Relaxed structures: NaIF2

In NaIF2, every I atom was replaced by Cl or Br. Each began in the structure of NaIF2, and the atoms and the lattice relaxed within its symmetry.

NaIF2 (R-3m), unstable to distortion according to a learned potential, relaxed in PBEsol (Quantum ESPRESSO):
{"group": "R-3m", "cell": {"a": 6.063, "c": 8.505}, "sites": [["F", "6c", 0, 0, 0.2541], ["I", "3b", 0, 0, 0.5], ["Na", "3a", 0, 0, 0]]}

NaIF2 (R-3m), unstable to distortion according to a learned potential, relaxed in PBEsol+D3(BJ) (GPAW):
{"group": "R-3m", "cell": {"a": 5.775, "c": 8.526}, "sites": [["F", "6c", 0, 0, 0.2538], ["I", "3b", 0, 0, 0.5], ["Na", "3a", 0, 0, 0]]}

NaIF2 (R-3m), unstable to distortion according to a learned potential, relaxed in PBE+SOC (SIESTA):
{"group": "R-3m", "cell": {"a": 6.168, "c": 8.673}, "sites": [["F", "6c", 0, 0, 0.251], ["I", "3b", 0, 0, 0.5], ["Na", "3a", 0, 0, 0]]}

NaClF2 (R-3m), unstable to distortion according to a learned potential, relaxed in PBEsol (Quantum ESPRESSO):
{"group": "R-3m", "cell": {"a": 5.136, "c": 8.288}, "sites": [["Cl", "3b", 0, 0, 0.5], ["F", "6c", 0, 0, 0.276], ["Na", "3a", 0, 0, 0]]}

NaClF2 (R-3m), unstable to distortion according to a learned potential, relaxed in PBEsol+D3(BJ) (GPAW):
{"group": "R-3m", "cell": {"a": 4.961, "c": 8.313}, "sites": [["Cl", "3b", 0, 0, 0.5], ["F", "6c", 0, 0, 0.277], ["Na", "3a", 0, 0, 0]]}

NaClF2 (R-3m), unstable to distortion according to a learned potential, relaxed in PBE+SOC (SIESTA):
{"group": "R-3m", "cell": {"a": 5.243, "c": 8.433}, "sites": [["Cl", "3b", 0, 0, 0.5], ["F", "6c", 0, 0, 0.2745], ["Na", "3a", 0, 0, 0]]}

NaBrF2 (R-3m), unstable to distortion according to a learned potential, relaxed in PBEsol+D3(BJ) (GPAW):
{"group": "R-3m", "cell": {"a": 5.309, "c": 8.38}, "sites": [["Br", "3b", 0, 0, 0.5], ["F", "6c", 0, 0, 0.2653], ["Na", "3a", 0, 0, 0]]}

NaBrF2 (R-3m), unstable to distortion according to a learned potential, relaxed in PBE+SOC (SIESTA):
{"group": "R-3m", "cell": {"a": 5.642, "c": 8.497}, "sites": [["Br", "3b", 0, 0, 0.5], ["F", "6c", 0, 0, 0.2631], ["Na", "3a", 0, 0, 0]]}

NaBrF2 (R-3m), held on the lattice of NaIF2, relaxed in PBEsol (Quantum ESPRESSO):
{"group": "R-3m", "cell": {"a": 6.064, "c": 8.505}, "sites": [["Br", "3b", 0, 0, 0.5], ["F", "6c", 0, 0, 0.2665], ["Na", "3a", 0, 0, 0]]}

NaBrF2 (R-3m), held on the lattice of NaIF2, relaxed in PBEsol+D3(BJ) (GPAW):
{"group": "R-3m", "cell": {"a": 5.775, "c": 8.526}, "sites": [["Br", "3b", 0, 0, 0.5], ["F", "6c", 0, 0, 0.2671], ["Na", "3a", 0, 0, 0]]}

NaBrF2 (R-3m), held on the lattice of NaIF2, relaxed in PBE+SOC (SIESTA):
{"group": "R-3m", "cell": {"a": 6.166, "c": 8.674}, "sites": [["Br", "3b", 0, 0, 0.5], ["F", "6c", 0, 0, 0.2653], ["Na", "3a", 0, 0, 0]]}
